Relaxed structures: Cu2In3Ga

In Cu2In3Ga, one In atom in 12 (site 2 of 3) was replaced by Ag or Sn. All runs used one cell of 24 atoms, in which the atoms and the lattice relaxed.

Cu2In3Ga (P-4m2), relaxed in r2SCAN+SOC:
{"group": "P-4m2", "cell": {"a": 4.366, "c": 6.167}, "sites": [["Cu", "2g", 0, 0.5, 0.2621], ["Ga", "1d", 0, 0, 0.5], ["In", "1a", 0, 0, 0], ["In", "1b", 0.5, 0.5, 0], ["In", "1c", 0.5, 0.5, 0.5]]}

Cu2In3Ga (P-4m2), relaxed in HSE06:
{"group": "P-4m2", "cell": {"a": 4.407, "c": 6.199}, "sites": [["Cu", "2g", 0, 0.5, 0.2613], ["Ga", "1d", 0, 0, 0.5], ["In", "1a", 0, 0, 0], ["In", "1b", 0.5, 0.5, 0], ["In", "1c", 0.5, 0.5, 0.5]]}

Ag substituting for In (site 2 of 3) in Cu2In3Ga (P-4m2), 1 in 12, relaxed in r2SCAN:
{"group": "I-4m2", "cell": {"a": 8.683, "c": 12.324}, "sites": [["Ag", "2b", 0, 0, 0.5], ["Cu", "8i", 0, 0.2488, 0.1309], ["Cu", "8i", 0, 0.2522, 0.6321], ["Ga", "8h", 0.2495, 0.2505, 0.25], ["In", "2a", 0, 0, 0], ["In", "2c", 0, 0.5, 0.25], ["In", "2d", 0, 0.5, 0.75], ["In", "4e", 0, 0, 0.2551], ["In", "4f", 0, 0.5, 0.0007], ["In", "8g", 0.2445, 0.2445, 0.5]]}

Ag substituting for In (site 2 of 3) in Cu2In3Ga (P-4m2), 1 in 12, relaxed in PBEsol:
{"group": "I-4m2", "cell": {"a": 8.643, "c": 12.243}, "sites": [["Ag", "2b", 0, 0, 0.5], ["Cu", "8i", 0, 0.2485, 0.1308], ["Cu", "8i", 0, 0.2521, 0.6318], ["Ga", "8h", 0.2497, 0.2503, 0.25], ["In", "2a", 0, 0, 0], ["In", "2c", 0, 0.5, 0.25], ["In", "2d", 0, 0.5, 0.75], ["In", "4e", 0, 0, 0.2558], ["In", "4f", 0, 0.5, 0.0007], ["In", "8g", 0.244, 0.244, 0.5]]}

Ag substituting for In (site 2 of 3) in Cu2In3Ga (P-4m2), 1 in 12, relaxed in r2SCAN+SOC:
{"group": "I-4m2", "cell": {"a": 8.681, "c": 12.315}, "sites": [["Ag", "2b", 0, 0, 0.5], ["Cu", "8i", 0, 0.2488, 0.1309], ["Cu", "8i", 0, 0.2522, 0.6321], ["Ga", "8h", 0.2496, 0.2504, 0.25], ["In", "2a", 0, 0, 0], ["In", "2c", 0, 0.5, 0.25], ["In", "2d", 0, 0.5, 0.75], ["In", "4e", 0, 0, 0.2552], ["In", "4f", 0, 0.5, 0.0007], ["In", "8g", 0.2444, 0.2444, 0.5]]}

Ag substituting for In (site 2 of 3) in Cu2In3Ga (P-4m2), 1 in 12, relaxed in HSE06:
{"group": "I-4m2", "cell": {"a": 8.765, "c": 12.39}, "sites": [["Ag", "2a", 0, 0, 0], ["Cu", "8i", 0, 0.2488, 0.6305], ["Cu", "8i", 0, 0.2525, 0.1317], ["Ga", "8h", 0.2496, 0.2504, 0.75], ["In", "2b", 0, 0, 0.5], ["In", "2c", 0, 0.5, 0.25], ["In", "2d", 0, 0.5, 0.75], ["In", "4e", 0, 0, 0.2448], ["In", "4f", 0, 0.5, 0.5007], ["In", "8g", 0.2447, 0.2447, 0]]}

Sn substituting for In (site 2 of 3) in Cu2In3Ga (P-4m2), 1 in 12, relaxed in r2SCAN:
{"group": "I-4m2", "cell": {"a": 8.742, "c": 12.368}, "sites": [["Cu", "8i", 0, 0.2488, 0.6304], ["Cu", "8i", 0, 0.2509, 0.1311], ["Ga", "8h", 0.2496, 0.2504, 0.25], ["In", "2a", 0, 0, 0], ["In", "2c", 0, 0.5, 0.25], ["In", "2d", 0, 0.5, 0.75], ["In", "4e", 0, 0, 0.2479], ["In", "4f", 0, 0.5, 0.5001], ["In", "8g", 0.2481, 0.2481, 0], ["Sn", "2b", 0, 0, 0.5]]}

Sn substituting for In (site 2 of 3) in Cu2In3Ga (P-4m2), 1 in 12, relaxed in PBEsol:
{"group": "I-4m2", "cell": {"a": 8.7, "c": 12.305}, "sites": [["Cu", "8i", 0, 0.2489, 0.6304], ["Cu", "8i", 0, 0.2509, 0.131], ["Ga", "8h", 0.2496, 0.2504, 0.25], ["In", "2a", 0, 0, 0], ["In", "2c", 0, 0.5, 0.25], ["In", "2d", 0, 0.5, 0.75], ["In", "4e", 0, 0, 0.2479], ["In", "4f", 0, 0.5, 0.5001], ["In", "8g", 0.2481, 0.2481, 0], ["Sn", "2b", 0, 0, 0.5]]}

Sn substituting for In (site 2 of 3) in Cu2In3Ga (P-4m2), 1 in 12, relaxed in r2SCAN+SOC:
{"group": "I-4m2", "cell": {"a": 8.739, "c": 12.363}, "sites": [["Cu", "8i", 0, 0.2488, 0.6304], ["Cu", "8i", 0, 0.2509, 0.1311], ["Ga", "8h", 0.2496, 0.2504, 0.25], ["In", "2a", 0, 0, 0], ["In", "2c", 0, 0.5, 0.25], ["In", "2d", 0, 0.5, 0.75], ["In", "4e", 0, 0, 0.2479], ["In", "4f", 0, 0.5, 0.5001], ["In", "8g", 0.2481, 0.2481, 0], ["Sn", "2b", 0, 0, 0.5]]}

Sn substituting for In (site 2 of 3) in Cu2In3Ga (P-4m2), 1 in 12, relaxed in HSE06:
{"group": "I-4m2", "cell": {"a": 8.811, "c": 12.464}, "sites": [["Cu", "8i", 0, 0.2487, 0.63], ["Cu", "8i", 0, 0.2509, 0.1306], ["Ga", "8h", 0.2497, 0.2503, 0.25], ["In", "2a", 0, 0, 0], ["In", "2c", 0, 0.5, 0.25], ["In", "2d", 0, 0.5, 0.75], ["In", "4e", 0, 0, 0.248], ["In", "4f", 0, 0.5, 0.5002], ["In", "8g", 0.2483, 0.2483, 0], ["Sn", "2b", 0, 0, 0.5]]}
